Relaxed structures: KLaC4

One point defect at a time was put into KLaC4: C vacancy (5-fold site); La vacancy; K-on-La antisite. The perfect cell has 24 atoms. Its lattice was held, and the atoms relaxed.

KLaC4 (C2), relaxed in PBEsol (VASP):
{"group": "C2", "cell": {"a": 6.931, "b": 4.887, "c": 7.461, "beta": 108.23}, "sites": [["C", "4c", 0.2167, 0.8687, 0.1756], ["C", "4c", 0.249, 0.627, 0.2376], ["K", "2b", 0, 0.7118, 0.5], ["La", "2a", 0, 0.2967, 0]]}

A neutral C vacancy (5-fold site) in KLaC4 (C2), 24-atom cell, spin-polarized, relaxed in PBEsol (VASP):
23
Lattice="4.5923 0 7.0899 6.931 4.8871 0.0048 -6.931 4.8871 -0.0048" pbc="T T T"
La 3.458 4.034 0.067
C -2.393 6.734 1.235
C 1.113 9.166 1.243
C 1.082 4.248 1.312
C 4.579 6.657 1.272
C -2.368 5.494 1.486
C 1.143 3.048 1.704
C 1.151 7.991 1.707
C 4.743 5.524 1.808
K -1.225 3.602 3.439
K 2.318 1.03 3.476
K 5.742 3.451 3.529
K 2.315 5.99 3.571
C 3.287 3.053 5.432
C -0.058 5.582 5.435
C 3.519 8.012 5.368
C 3.628 4.224 5.765
C 0.076 6.792 5.778
C 3.409 9.185 5.824
C 6.956 6.243 6.182
La 1.076 3.73 6.992
La 4.616 1.444 7.065
La 4.643 6.325 7.075

A neutral La vacancy in KLaC4 (C2), 24-atom cell, spin-polarized, relaxed in PBEsol (VASP):
23
Lattice="4.5923 0 7.0899 6.931 4.8871 0.0048 -6.931 4.8871 -0.0048" pbc="T T T"
La 3.466 3.727 0.002
La -0.197 1.602 0.085
C -2.985 5.877 0.483
C 0.992 4.34 1.228
C 0.776 9.157 1.214
C -2.142 6.219 1.356
C 1.298 3.17 1.592
C 4.465 5.294 1.661
C 1.11 8.052 1.728
C 4.995 6.41 1.916
K 2.212 1.058 3.483
K 5.762 3.493 3.547
K -1.169 3.821 3.543
K 2.38 5.945 3.607
C 6.528 6.41 5.179
C 3.482 3.165 5.362
C 7.058 5.294 5.434
C 3.295 8.057 5.498
C -0.197 6.219 5.729
C 3.816 4.269 5.876
C 3.6 9.228 5.861
C 0.646 5.877 6.602
La 4.789 6.49 7.005
